Relaxed structures: KNaLi2Te2

One point defect at a time was put into KNaLi2Te2: Li vacancy; K vacancy; Te vacancy (site 1 of 2). The perfect cell has 24 atoms. Its lattice was held, and the atoms relaxed.

A neutral Li vacancy in KNaLi2Te2 (Pmma), 24-atom cell, relaxed in PBEsol (GPAW):
23
Lattice="0 -6.5557 6.5875 0 -6.5557 -6.5875 7.4892 6.5557 0" pbc="T T T"
Li 0.015 -6.558 -6.56
Te 1.668 -4.975 -4.899
Te 5.812 -1.642 -4.95
Li 7.446 0.006 -3.321
Te 1.478 -8.179 -1.672
Te 6.011 -4.932 -1.672
Te 1.548 -1.653 -1.652
Te 5.941 1.653 -1.652
K 2.599 -4.921 -1.638
K 5.004 -1.677 -1.603
Li 0 -3.278 0.02
Li 7.474 0.002 0.028
Na 2.442 -8.279 1.573
Te 1.677 -4.914 1.638
Na 5.047 -4.832 1.573
Na 2.574 -1.596 1.7
Te 5.821 -1.581 1.688
Na 4.915 1.596 1.7
Li 0 -9.834 3.238
Li 0 -3.278 3.24
Li 0.043 -6.562 3.266
K 4.89 -1.635 4.949
K 2.485 -4.879 4.985

A neutral K vacancy in KNaLi2Te2 (Pmma), 24-atom cell, relaxed in PBEsol (GPAW):
{"group": "Fmm2", "cell": {"a": 13.111, "b": 13.175, "c": 14.978}, "sites": [["K", "4a", 0, 0, 0.0816], ["K", "8d", 0.2434, 0, 0.4249], ["Li", "16e", 0.1196, 0.1216, 0.7467], ["Li", "16e", 0.1245, 0.1276, 0.2483], ["Na", "8b", 0.25, 0.25, 0.0804], ["Na", "8c", 0, 0.2374, 0.4254], ["Te", "4a", 0, 0, 0.3485], ["Te", "4a", 0, 0, 0.8576], ["Te", "8b", 0.25, 0.25, 0.3582], ["Te", "8c", 0, 0.2481, 0.6388], ["Te", "8d", 0.2499, 0, 0.6492]]}

A neutral Te vacancy (site 1 of 2) in KNaLi2Te2 (Pmma), 24-atom cell, relaxed in PBEsol (GPAW):
{"group": "Fmm2", "cell": {"a": 13.111, "b": 13.175, "c": 14.978}, "sites": [["K", "8b", 0.25, 0.25, 0.0778], ["K", "8c", 0, 0.2414, 0.9204], ["Li", "16e", 0.1242, 0.1239, 0.2509], ["Li", "16e", 0.1271, 0.1201, 0.7479], ["Na", "4a", 0, 0, 0.0836], ["Na", "4a", 0, 0, 0.5812], ["Na", "8d", 0.246, 0, 0.4204], ["Te", "4a", 0, 0, 0.3622], ["Te", "8b", 0.25, 0.25, 0.3515], ["Te", "8c", 0, 0.2471, 0.6498], ["Te", "8d", 0.2467, 0, 0.1387]]}
